Cubic SrVF6 from first principles

SrVF6 was derived from SrMoF6 (Fm-3m) by replacing Mo by V.

The geometry is from PBEsol (our DFT code, 420 eV cutoff) under symmetry constraints. Values from the machine-learned potential PET-OMat-S and MS-B86bl (VASP) follow a separate relaxation.

Computing times, on virtual CPUs of a shared AMD EPYC server
Method | k-points | One run
PBEsol (our DFT code) | 8×8×8 | 24 s on 1 CPU
r2SCAN (our DFT code) | 8×8×8 | 30 s on 1 CPU
r2SCAN+SOC (VASP) | 8×8×8 | not given
MS-B86bl (VASP) | 8×8×8 | not given
PET-OMat-S | n/a | under 1 s on 1 CPU
PBEsol+DMFT (w2dynamics) | 10×10×10 | not given
One run is the wall time to compute the 8-atom cell from scratch, at fixed geometry with those k-points, plus any analysis of its bands, orbitals and charges, which differs between methods. DMFT's k-points and times are for primitive cells, which can have fewer atoms, and one run covers its bands and all the iterations of its loop.

PBEsol often misses the gap of magnetic compounds like this one. MS-B86bl is a meta-GGA “made simple”, meant for molecules on metals. Bulk SrVF6 was computed with parallel spins. At its relaxed geometry under PBEsol, the lower of two antiparallel starts ends within 15 meV per magnetic atom, so the true order is left open. A review of the runs doubts the band gap from r2SCAN (our DFT code), as the run may have ended in a false, metastable or unconverged electronic or spin state.

The crystal is cubic (Fm-3m). Its primitive cell in POSCAR format:
SrVF6
1.0
0 4.2385 4.2385
4.2385 0 4.2385
4.2385 4.2385 0
F Sr V
6 1 1
Direct
0.7173 0.2827 0.2827
0.2827 0.7173 0.7173
0.2827 0.7173 0.2827
0.7173 0.2827 0.7173
0.2827 0.2827 0.7173
0.7173 0.7173 0.2827
0 0 0
0.5 0.5 0.5

Method | Formation energy (eV/atom) | Spin moment per atom (μB) | Volume per atom (Å³) | Bulk modulus (GPa)
PBEsol | −3.280 | 0.12 | 19.04 | 53
PET-OMat-S | n/a | n/a | 20.08 | 49
MS-B86bl | −3.169 | 0.12 | 20.20 | n/a

It has no band gap in PBEsol, and the states at the Fermi level are mainly V d and F p. The hybrid HSE06 in our DFT code has no result, as its electronic state failed the program's own checks. The hybrid HSE06 in the program VASP has no result, as it failed a test of convergence. Dynamical mean-field theory (PBEsol+DMFT in w2dynamics; U = 5.8 eV and J = 0.64 eV on V d; a static U of 12 eV on F p) describes the paramagnet at 600 K. Such results depend on U and J. The paramagnet is an insulator, but the Monte Carlo doesn't settle the size of its gap. It has unscreened d moments of up to 1.0 μB.

At 0 K, PBEsol finds no imaginary vibration at the zone centre, though r2SCAN in our DFT code finds it unstable, with imaginary vibration at the zone centre (down to 827i cm⁻¹).